RuWO5 (Pmma)

The starting structure is that of Ta2O5 (Pmm2), with Ta replaced by equal parts of Ru and W in one ordered arrangement.

The geometry is from PBE (VASP, 520 eV cutoff) under symmetry constraints. Values from the machine-learned potential PET-OMat-S follow a separate relaxation.

Computing times, on virtual CPUs of a shared server
Method | k-points | One run
PBE (VASP) | 4×8×5 | 2.7 min on 2 CPUs
r2SCAN (VASP) | 4×8×5 | 3.2 min on 6 CPUs
HSE06 (VASP) | 3×5×3 | 5.2 min on 16 CPUs
PET-OMat-S | n/a | under 1 s on 1 CPU
One run is the wall time to compute the 14-atom cell from scratch, at fixed geometry with those k-points, plus any analysis of its bands, orbitals and charges, which differs between methods.

The density of states is a broadened average over interpolated bands, and can be 20% or more from the value at the Fermi level itself. The orbitals' densities at the program's own Fermi level add up to more than the PBE density of states. Two such values in three are over 10% too low, and some by half.

The crystal is orthorhombic (Pmma). Its primitive cell in extended XYZ format, in Å:
14
Lattice="0 -6.9217 0 -3.7623 0 0 0 0 -6.2712" pbc="T T T"
O -1.881 -1.73 -6.238
O -1.881 -5.191 -6.238
O -1.881 -3.461 -2.796
O -1.881 0 -3.409
O 0 -2.076 -4.212
O 0 -3.461 -0.883
O 0 -5.537 -1.993
O 0 -4.846 -4.212
O 0 0 -5.322
O 0 -1.385 -1.993
Ru 0 -1.73 -6.238
Ru 0 -5.191 -6.238
W 0 -3.461 -2.847
W 0 0 -3.358

Property | Method and value
Formation energy (eV/atom) | PBE gives −1.580
Volume per atom (Å³) | PBE gives 11.67, PET-OMat-S gives 11.82
Bulk modulus (GPa) | PET-OMat-S gives 232
Density of states within 0.4 eV of E_F (states/eV per atom) | PBE gives 0.22

It has no band gap in PBE, and the states at the Fermi level are mainly Ru d and O p.

At 0 K, PET-OMat-S finds no imaginary vibration in a supercell of 28 atoms.